Crystal record: MnPtTeSe (Pmma)

MnPtTeSe was derived from MnPtTe2 (Pmma; itself made from MnTe by substitution) by making a 1 + 1 superlattice of Te and Se (010) planes ({11-20} on the underlying hexagonal axes).

PBEsol: plane-wave DFT, gave the structure
HSE06: hybrid DFT, at the PBEsol geometry
PET-OMat-S: machine-learned potential, relaxed for itself

Computing times, on virtual CPUs of a shared Intel Xeon (Granite Rapids) server
Method | k-points | One run
PBEsol | 10×7×6 | 90 s on 6 CPUs
r2SCAN | 10×7×6 | 2.7 min on 4 CPUs
HSE06 | 5×4×3 | 1.9 min on 8 CPUs
PET-OMat-S | n/a | under 1 s on 1 CPU
One run is the wall time to compute the 8-atom cell from scratch, at fixed geometry with those k-points, plus any analysis of its bands, orbitals and charges, which differs between methods.

A machine-learned potential finds that this structure, once disturbed, distorts and gains at least 11 meV per atom. The formation energy's elemental references include antiferromagnetic fcc Mn. Bulk MnPtTeSe (1 + 1 superlattice) was computed with parallel spins. At its relaxed geometry under PBEsol, the lower of two antiparallel starts ends about 40 meV per magnetic atom lower, so the moment, gap and stability given are not the ground state's.

Property | Method and value
Formation energy (eV/atom) | PBEsol gives −0.129, PET-OMat-S gives −0.210
Spin moment per atom (μB) | PBEsol gives 0.82, HSE06 gives 1.10
Volume per atom (Å³) | PBEsol gives 19.62, PET-OMat-S gives 21.65
Bulk modulus (GPa) | PET-OMat-S gives 34

It has no band gap in PBEsol.

At 0 K, PET-OMat-S finds it unstable, with imaginary vibration at the zone centre (down to 35i cm⁻¹).

The crystal is orthorhombic (Pmma). Its primitive cell in POSCAR format:
MnPtTeSe
1.0
0 0 -3.7334
0 -5.5014 0
-7.643 0 0
Mn Se Te Pt
2 2 2 2
Direct
0.5 0 0.5
0.5 0.5 0.5
0 0.25 0.6338
0 0.75 0.3661
0.5 0.75 0.8229
0.5 0.25 0.1771
0 0 0
0 0.5 0